Crystal record: In4HgSeTeS (P2/m)

In4HgSeTeS was modelled from In4HgSeTe2 (P2/m) by making a 1 + 1 superlattice of Te and S (001) planes (on the ordered crystal's own axes).

Method
VASP relaxed the cell in r2SCAN, with PBE PAW potentials (S, Se, In_d, Te, Hg), a 450 eV cutoff, Gaussian smearing of 0.1 eV. A copy was also relaxed with PBEsol (GPAW) and the machine-learned potential PET-MAD-S 1.6.

Computing times, on virtual CPUs of a shared AMD EPYC server
Method | k-points | One run
r2SCAN (VASP) | 9×6×5 | not given
r2SCAN (GPAW) | 9×6×5 | 6.6 min on 8 CPUs
PBEsol (GPAW) | 9×6×5 | 3.2 min on 8 CPUs
HSE06 (VASP) | 8×6×6 | not given
PET-MAD-S 1.6 | n/a | under 1 s on 1 CPU
One run is the wall time to compute the 8-atom cell from scratch, at fixed geometry with those k-points, plus any analysis of its bands, orbitals and charges, which differs between methods. HSE06 (VASP) takes its exact exchange from every second k-point along each axis.

The formation energy's elemental references include the S8 molecule. The density of states is a broadened average over interpolated bands, and can be 20% or more from the value at the Fermi level itself.

Properties
Method | Formation energy (eV/atom) | Volume per atom (Å³) | Bulk modulus (GPa) | Density of states within 0.4 eV of E_F (states/eV per atom)
r2SCAN | −0.370 | 26.20 | n/a | 0.32
PBEsol | −0.291 | 25.15 | n/a | 0.35
PET-MAD-S 1.6 | −0.374 | 26.01 | 46 | n/a

It has no band gap in r2SCAN. It has none in HSE06 either.

Stability
At 0 K, PET-MAD-S 1.6 finds it unstable, with imaginary vibration at the zone centre (down to 59i cm⁻¹).

Structure
The crystal is monoclinic, P2/m (No. 10), with a = 7.154 Å, b = 4.187 Å, c = 7.386 Å, β = 108.6°. Its sites are Se 1e (1/2, 1/2, 0); In 2m (0.237, 0, 0.753), 2n (0.229, 1/2, 0.247); S 1f (0, 1/2, 1/2); Te 1g (1/2, 0, 1/2); Hg 1a (0, 0, 0).